Relaxed structures: RbIO3

In RbIO3, every Rb atom was replaced by K, Cs or Tl. Each began in the structure of RbIO3, and the atoms and the lattice relaxed within its symmetry.

RbIO3 (R3m), relaxed in HSE06 (our DFT code):
{"group": "R3m", "cell": {"a": 6.45, "c": 8.023}, "sites": [["I", "3a", 0, 0, 0.4858], ["O", "9b", 0.0478, 0.5239, 0.0478], ["Rb", "3a", 0, 0, 0.9941]]}

RbIO3 (R3m), relaxed in rSCAN (VASP):
{"group": "R3m", "cell": {"a": 6.37, "c": 7.841}, "sites": [["I", "3a", 0, 0, 0.4884], ["O", "9b", 0.044, 0.522, 0.0448], ["Rb", "3a", 0, 0, 0.0003]]}

RbIO3 (R3m), relaxed in SCAN+rVV10 (VASP):
{"group": "R3m", "cell": {"a": 6.299, "c": 7.753}, "sites": [["I", "3a", 0, 0, 0.4902], ["O", "9b", 0.0399, 0.52, 0.0434], ["Rb", "3a", 0, 0, 0.0027]]}

KIO3 (R3m), unstable to distortion according to a learned potential, relaxed in HSE06 (our DFT code) (doubtful: two programs disagree under PBEsol):
{"group": "R3m", "cell": {"a": 6.276, "c": 8.084}, "sites": [["I", "3a", 0, 0, 0.4896], ["K", "3a", 0, 0, 0.9771], ["O", "9b", 0.0396, 0.5198, 0.0522]]}

KIO3 (R3m), unstable to distortion according to a learned potential, relaxed in PBEsol (our DFT code) (doubtful: two programs disagree under PBEsol):
{"group": "R3m", "cell": {"a": 6.168, "c": 7.83}, "sites": [["I", "3a", 0, 0, 0.4924], ["K", "3a", 0, 0, 0.9892], ["O", "9b", 0.031, 0.5155, 0.0472]]}

KIO3 (R3m), unstable to distortion according to a learned potential, relaxed in r2SCAN (our DFT code) (doubtful: two programs disagree under PBEsol):
{"group": "R3m", "cell": {"a": 6.24, "c": 7.951}, "sites": [["I", "3a", 0, 0, 0.4903], ["K", "3a", 0, 0, 0.986], ["O", "9b", 0.0365, 0.5183, 0.049]]}

KIO3 (R3m), unstable to distortion according to a learned potential, relaxed in rSCAN (VASP):
{"group": "R3m", "cell": {"a": 6.215, "c": 7.835}, "sites": [["I", "3a", 0, 0, 0.4915], ["K", "3a", 0, 0, 0.9896], ["O", "9b", 0.0367, 0.5183, 0.0474]]}

KIO3 (R3m), unstable to distortion according to a learned potential, relaxed in SCAN+rVV10 (VASP):
{"group": "R3m", "cell": {"a": 6.156, "c": 7.692}, "sites": [["I", "3a", 0, 0, 0.4934], ["K", "3a", 0, 0, 0.9968], ["O", "9b", 0.0334, 0.5167, 0.0443]]}

KIO3 (R3m), unstable to distortion according to a learned potential, relaxed in LDA (CP2K):
{"group": "R3m", "cell": {"a": 6.048, "c": 7.639}, "sites": [["I", "3a", 0, 0, 0.4978], ["K", "3a", 0, 0, 0.9944], ["O", "9b", 0.0156, 0.5078, 0.0437]]}

CsIO3 (R3m), relaxed in HSE06 (our DFT code):
{"group": "R3m", "cell": {"a": 6.69, "c": 8.254}, "sites": [["Cs", "3a", 0, 0, 0.9972], ["I", "3a", 0, 0, 0.4814], ["O", "9b", 0.0572, 0.5286, 0.0482]]}

CsIO3 (R3m), relaxed in rSCAN (VASP):
{"group": "R3m", "cell": {"a": 6.597, "c": 8.058}, "sites": [["Cs", "3a", 0, 0, 0.9986], ["I", "3a", 0, 0, 0.5157], ["O", "9b", 0.1932, 0.3864, 0.2875]]}

CsIO3 (R3m), relaxed in SCAN+rVV10 (VASP):
{"group": "R3m", "cell": {"a": 6.524, "c": 7.956}, "sites": [["Cs", "3a", 0, 0, 0.9969], ["I", "3a", 0, 0, 0.5139], ["O", "9b", 0.1912, 0.3824, 0.2887]]}

CsIO3 (R3m), relaxed in LDA (CP2K):
{"group": "R3m", "cell": {"a": 6.384, "c": 7.835}, "sites": [["Cs", "3a", 0, 0, 0.0068], ["I", "3a", 0, 0, 0.4893], ["O", "9b", 0.0322, 0.5161, 0.0424]]}

TlIO3 (R3m), relaxed in HSE06 (our DFT code) (doubtful: two programs disagree under PBEsol):
{"group": "R3m", "cell": {"a": 6.379, "c": 8.283}, "sites": [["I", "3a", 0, 0, 0.4884], ["O", "9b", 0.0429, 0.5215, 0.0554], ["Tl", "3a", 0, 0, 0.9685]]}

TlIO3 (R3m), relaxed in LDA (GPAW):
{"group": "R3m", "cell": {"a": 6.096, "c": 7.647}, "sites": [["I", "3a", 0, 0, 0.497], ["O", "9b", 0.0214, 0.5107, 0.0454], ["Tl", "3a", 0, 0, 0.9899]]}

TlIO3 (R3m), relaxed in rSCAN (VASP):
{"group": "R3m", "cell": {"a": 6.288, "c": 7.971}, "sites": [["I", "3a", 0, 0, 0.4906], ["O", "9b", 0.0387, 0.5194, 0.0501], ["Tl", "3a", 0, 0, 0.9825]]}

TlIO3 (R3m), relaxed in SCAN+rVV10 (VASP):
{"group": "R3m", "cell": {"a": 6.224, "c": 7.832}, "sites": [["I", "3a", 0, 0, 0.4921], ["O", "9b", 0.0349, 0.5174, 0.0474], ["Tl", "3a", 0, 0, 0.989]]}

CsIO3 (R3m), held on the lattice of RbIO3, relaxed in HSE06 (our DFT code):
{"group": "R3m", "cell": {"a": 6.456, "c": 8.008}, "sites": [["Cs", "3a", 0, 0, 0.0018], ["I", "3a", 0, 0, 0.4846], ["O", "9b", 0.049, 0.5245, 0.0456]]}

CsIO3 (R3m), held on the lattice of RbIO3, relaxed in PBEsol (our DFT code):
{"group": "R3m", "cell": {"a": 6.309, "c": 7.828}, "sites": [["Cs", "3a", 0, 0, 0.0066], ["I", "3a", 0, 0, 0.4882], ["O", "9b", 0.039, 0.5195, 0.0428]]}

CsIO3 (R3m), held on the lattice of RbIO3, relaxed in r2SCAN (our DFT code):
{"group": "R3m", "cell": {"a": 6.404, "c": 7.91}, "sites": [["Cs", "3a", 0, 0, 0.0044], ["I", "3a", 0, 0, 0.4865], ["O", "9b", 0.0455, 0.5228, 0.0441]]}

CsIO3 (R3m), held on the lattice of RbIO3, relaxed in rSCAN (VASP):
{"group": "R3m", "cell": {"a": 6.367, "c": 7.851}, "sites": [["Cs", "3a", 0, 0, 0.0048], ["I", "3a", 0, 0, 0.4877], ["O", "9b", 0.0449, 0.5225, 0.0436]]}

CsIO3 (R3m), held on the lattice of RbIO3, relaxed in SCAN+rVV10 (VASP):
{"group": "R3m", "cell": {"a": 6.297, "c": 7.757}, "sites": [["Cs", "3a", 0, 0, 0.0061], ["I", "3a", 0, 0, 0.4899], ["O", "9b", 0.0411, 0.5205, 0.0424]]}

CsIO3 (R3m), held on the lattice of RbIO3, relaxed in LDA (CP2K):
{"group": "R3m", "cell": {"a": 6.179, "c": 7.644}, "sites": [["Cs", "3a", 0, 0, 0.0112], ["I", "3a", 0, 0, 0.4939], ["O", "9b", 0.0246, 0.5123, 0.0394]]}
